Crystal record: YTiPtPd (F-43m)

This crystal was modelled from YScPtPd (F-43m) by replacing Sc by Ti.

How was it computed?
The geometry is from r2SCAN (our DFT code, 500 eV cutoff) under symmetry constraints. Values from the hybrid HSE06 (our DFT code), PBEsol (our DFT code) and the machine-learned potential MACE-MPA-0 follow a separate relaxation.

Computing times, on virtual CPUs of a shared AMD EPYC server
Method | k-points | One run
r2SCAN (our DFT code) | 9×9×9 | 24 s on 1 CPU
r2SCAN (GPAW) | 9×9×9 | not given
PBEsol (our DFT code) | 9×9×9 | 14 s on 1 CPU
MS2 (GPAW) | 9×9×9 | not given
HSE06 (our DFT code) | 7×7×7 | 55 s on 2 CPUs
MACE-MPA-0 | n/a | under 1 s on 1 CPU
One run is the wall time to compute the 4-atom cell from scratch, at fixed geometry with those k-points, plus any analysis of its bands, orbitals and charges, which differs between methods.

A machine-learned potential finds that this structure, once disturbed, distorts and gains at least 91 meV per atom. The Fermi velocity is from interpolated bands, which at times puts it 10 to 20% too low. HSE06 tends to make a metal's bands too wide and its moments too large, so a GGA is often nearer to measurement. The density of states is a broadened average over interpolated bands, and can be 20% or more from the value at the Fermi level itself.

Where are the atoms?
The crystal is cubic (F-43m). Its primitive cell in POSCAR format:
YTiPtPd
1.0
0 3.3308 3.3308
3.3308 0 3.3308
3.3308 3.3308 0
Ti Y Pd Pt
1 1 1 1
Direct
0.5 0.5 0.5
0 0 0
0.75 0.75 0.75
0.25 0.25 0.25

What is known of its stability?
At 0 K, PBEsol finds it unstable against strain.

What does the calculation predict?
Property | r2SCAN | HSE06 | PBEsol | MACE-MPA-0
Formation energy (eV/atom) | −0.767 | −0.811 | −0.715 | −0.743
Volume per atom (Å³) | 18.48 | 18.52 | 17.98 | 18.84
Density of states at E_F (states/eV per atom) | 1.07 | 0.74 | 1.13 | n/a
Highest phonon at Γ (cm⁻¹) | n/a | n/a | 201 | 176
Mean Fermi velocity (10⁵ m/s) | 3.3 | 4.1 | 3.3 | n/a

It has no band gap in r2SCAN. It has none in HSE06 either. VdW-DF2 in the program VASP disagrees on the volume per atom, giving 20.16 Å³.